Relaxed structures: Sr2Fe3O5

In Sr2Fe3O5, the spins of the Fe atoms were started parallel, alternating in sign from one plane of Fe to the next, or absent. The atoms, the lattice and the sizes of the moments relaxed in each state.

Sr2Fe3O5 (Cmmm), spins ferromagnetic, relaxed in r2SCAN (VASP):
{"group": "Cmmm", "cell": {"a": 3.977, "b": 19.696, "c": 3.511}, "sites": [["Fe", "2c", 0, 0.5, 0.5], ["Fe", "4j", 0, 0.3007, 0.5], ["O", "2d", 0, 0, 0.5], ["O", "4j", 0, 0.2, 0.5], ["O", "4j", 0, 0.4012, 0.5], ["Sr", "4i", 0, 0.1009, 0]]}

Sr2Fe3O5 (Cmmm), spins ferromagnetic, relaxed in PBEsol (VASP):
{"group": "Cmmm", "cell": {"a": 3.863, "b": 19.18, "c": 3.469}, "sites": [["Fe", "2c", 0, 0.5, 0.5], ["Fe", "4j", 0, 0.3001, 0.5], ["O", "2d", 0, 0, 0.5], ["O", "4j", 0, 0.2006, 0.5], ["O", "4j", 0, 0.3992, 0.5], ["Sr", "4i", 0, 0.1005, 0]]}

Sr2Fe3O5 (Cmmm), spins alternating (001) planes, relaxed in r2SCAN (VASP):
{"group": "Cmmm", "cell": {"a": 3.978, "b": 19.715, "c": 3.522}, "sites": [["Fe", "2c", 0, 0.5, 0.5], ["Fe", "4j", 0, 0.3004, 0.5], ["O", "2d", 0, 0, 0.5], ["O", "4j", 0, 0.1996, 0.5], ["O", "4j", 0, 0.4013, 0.5], ["Sr", "4i", 0, 0.1015, 0]]}

Sr2Fe3O5 (Cmmm), spins alternating (001) planes, relaxed in PBEsol (VASP):
{"group": "Cmmm", "cell": {"a": 3.826, "b": 18.953, "c": 3.58}, "sites": [["Fe", "2c", 0, 0.5, 0.5], ["Fe", "4j", 0, 0.3007, 0.5], ["O", "2d", 0, 0, 0.5], ["O", "4j", 0, 0.2003, 0.5], ["O", "4j", 0, 0.4, 0.5], ["Sr", "4i", 0, 0.1005, 0]]}

Sr2Fe3O5 (Cmmm), spins alternating (100) planes, relaxed in r2SCAN (VASP):
{"group": "Cmmm", "cell": {"a": 3.974, "b": 19.703, "c": 3.515}, "sites": [["Fe", "2c", 0, 0.5, 0.5], ["Fe", "4j", 0, 0.3013, 0.5], ["O", "2d", 0, 0, 0.5], ["O", "4j", 0, 0.2007, 0.5], ["O", "4j", 0, 0.4005, 0.5], ["Sr", "4i", 0, 0.1002, 0]]}

Sr2Fe3O5 (Cmmm), spins alternating (100) planes, relaxed in PBEsol (VASP):
{"group": "Cmmm", "cell": {"a": 3.856, "b": 19.291, "c": 3.466}, "sites": [["Fe", "2c", 0, 0.5, 0.5], ["Fe", "4j", 0, 0.3018, 0.5], ["O", "2d", 0, 0, 0.5], ["O", "4j", 0, 0.2023, 0.5], ["O", "4j", 0, 0.3986, 0.5], ["Sr", "4i", 0, 0.1004, 0]]}

Sr2Fe3O5 (Cmmm), no spin, relaxed in r2SCAN (VASP):
{"group": "Cmmm", "cell": {"a": 3.745, "b": 18.869, "c": 3.626}, "sites": [["Fe", "2c", 0, 0.5, 0.5], ["Fe", "4j", 0, 0.3037, 0.5], ["O", "2d", 0, 0, 0.5], ["O", "4j", 0, 0.205, 0.5], ["O", "4j", 0, 0.4019, 0.5], ["Sr", "4i", 0, 0.101, 0]]}

Sr2Fe3O5 (Cmmm), no spin, relaxed in PBEsol (VASP):
{"group": "Cmmm", "cell": {"a": 3.714, "b": 18.687, "c": 3.62}, "sites": [["Fe", "2c", 0, 0.5, 0.5], ["Fe", "4j", 0, 0.3048, 0.5], ["O", "2d", 0, 0, 0.5], ["O", "4j", 0, 0.2054, 0.5], ["O", "4j", 0, 0.4024, 0.5], ["Sr", "4i", 0, 0.1008, 0]]}
